Relaxed structures: NbWSe4

In NbWSe4, one W atom in 4 was replaced by V or In. All runs used one cell of 24 atoms, in which the atoms and the lattice relaxed.

V substituting for W in NbWSe4 (P-6m2), 1 in 4, relaxed in PBE+D3(BJ) (VASP):
{"group": "P-6m2", "cell": {"a": 6.703, "c": 12.57}, "sites": [["Nb", "1c", "1/3", "2/3", 0], ["Nb", "3j", 0.3337, 0.1668, 0], ["Se", "2g", 0, 0, 0.1356], ["Se", "2h", "1/3", "2/3", 0.3683], ["Se", "6n", 0.3276, 0.1638, 0.3708], ["Se", "6n", 0.5001, 0.0002, 0.1361], ["V", "1b", 0, 0, 0.5], ["W", "3k", 0.0001, 0.5001, 0.5]]}

In substituting for W in NbWSe4 (P-6m2), 1 in 4, relaxed in PBE+D3(BJ) (VASP):
{"group": "P-6m2", "cell": {"a": 6.849, "c": 12.542}, "sites": [["In", "1b", 0, 0, 0.5], ["Nb", "1c", "1/3", "2/3", 0], ["Nb", "3j", 0.3354, 0.1677, 0], ["Se", "2g", 0, 0, 0.1333], ["Se", "2h", "1/3", "2/3", 0.3718], ["Se", "6n", 0.0007, 0.5003, 0.1343], ["Se", "6n", 0.3534, 0.1767, 0.364], ["W", "3k", 0.5035, 0.007, 0.5]]}
